Relaxed structures: LiInO2

In LiInO2, every In atom was replaced by Sc or Ga. Each began in the structure of LiInO2, and the atoms and the lattice relaxed within its symmetry.

LiInO2 (P41212), relaxed in LDA (GPAW):
{"group": "P4_12_12", "cell": {"a": 5.636, "c": 6.548}, "sites": [["In", "4a", 0.1693, 0.1693, 0], ["Li", "4a", 0.1864, 0.1864, 0.5], ["O", "8b", 0.1743, 0.8057, 0.9974]]}

LiScO2 (P41212), relaxed in LDA (GPAW):
{"group": "P4_12_12", "cell": {"a": 5.494, "c": 6.53}, "sites": [["Li", "4a", 0.1861, 0.1861, 0.5], ["O", "8b", 0.1859, 0.8118, 0.4946], ["Sc", "4a", 0.1688, 0.1688, 0]]}

LiGaO2 (P41212), held on the lattice of LiInO2, relaxed in PBEsol (VASP):
{"group": "P4_12_12", "cell": {"a": 5.705, "c": 6.62}, "sites": [["Ga", "4a", 0.1829, 0.1829, 0], ["Li", "4a", 0.1798, 0.1798, 0.5], ["O", "8b", 0.1504, 0.7928, 0.4775]]}
